Relaxed structures: TaNb

Shear strain was applied to TaNb between [010] and [001]. The strain is the decrease of the right angle between them, in hundredths of a radian. Indices refer to the conventional cell of the ordered crystal (Cmmm). On the cubic axes of the simpler crystal in which Nb and Ta aren't told apart, [001] is of the type <110> and [010] is of the type <110>. Only the atoms relaxed in the strained cells.

TaNb (Cmmm), +0.75% shear strain between [010] and [001], relaxed in PBEsol (VASP):
{"group": "C2/m", "cell": {"a": 4.647, "b": 3.271, "c": 4.631, "beta": 90.43}, "sites": [["Nb", "2d", 0, 0.5, 0.5], ["Ta", "2a", 0, 0, 0]]}

TaNb (Cmmm), +0.75% shear strain between [010] and [001], relaxed in PBE (GPAW):
{"group": "C2/m", "cell": {"a": 4.694, "b": 3.313, "c": 4.683, "beta": 90.43}, "sites": [["Nb", "2d", 0, 0.5, 0.5], ["Ta", "2a", 0, 0, 0]]}

TaNb (Cmmm), +0.75% shear strain between [010] and [001], relaxed in r2SCAN (VASP):
{"group": "C2/m", "cell": {"a": 4.678, "b": 3.306, "c": 4.675, "beta": 90.43}, "sites": [["Nb", "2d", 0, 0.5, 0.5], ["Ta", "2a", 0, 0, 0]]}

TaNb (Cmmm), +1.5% shear strain between [010] and [001], relaxed in PBEsol (VASP):
{"group": "C2/m", "cell": {"a": 4.647, "b": 3.271, "c": 4.631, "beta": 90.86}, "sites": [["Nb", "2d", 0, 0.5, 0.5], ["Ta", "2a", 0, 0, 0]]}

TaNb (Cmmm), +1.5% shear strain between [010] and [001], relaxed in PBE (GPAW):
{"group": "C2/m", "cell": {"a": 4.694, "b": 3.313, "c": 4.683, "beta": 90.86}, "sites": [["Nb", "2d", 0, 0.5, 0.5], ["Ta", "2a", 0, 0, 0]]}

TaNb (Cmmm), +1.5% shear strain between [010] and [001], relaxed in r2SCAN (VASP):
{"group": "C2/m", "cell": {"a": 4.678, "b": 3.306, "c": 4.675, "beta": 90.86}, "sites": [["Nb", "2d", 0, 0.5, 0.5], ["Ta", "2a", 0, 0, 0]]}

TaNb (Cmmm), +2.25% shear strain between [010] and [001], relaxed in PBEsol (VASP):
{"group": "C2/m", "cell": {"a": 4.647, "b": 3.271, "c": 4.631, "beta": 91.29}, "sites": [["Nb", "2d", 0, 0.5, 0.5], ["Ta", "2a", 0, 0, 0]]}

TaNb (Cmmm), +2.25% shear strain between [010] and [001], relaxed in PBE (GPAW):
{"group": "C2/m", "cell": {"a": 4.694, "b": 3.313, "c": 4.683, "beta": 91.29}, "sites": [["Nb", "2d", 0, 0.5, 0.5], ["Ta", "2a", 0, 0, 0]]}

TaNb (Cmmm), +2.25% shear strain between [010] and [001], relaxed in r2SCAN (VASP):
{"group": "C2/m", "cell": {"a": 4.678, "b": 3.306, "c": 4.675, "beta": 91.29}, "sites": [["Nb", "2d", 0, 0.5, 0.5], ["Ta", "2a", 0, 0, 0]]}
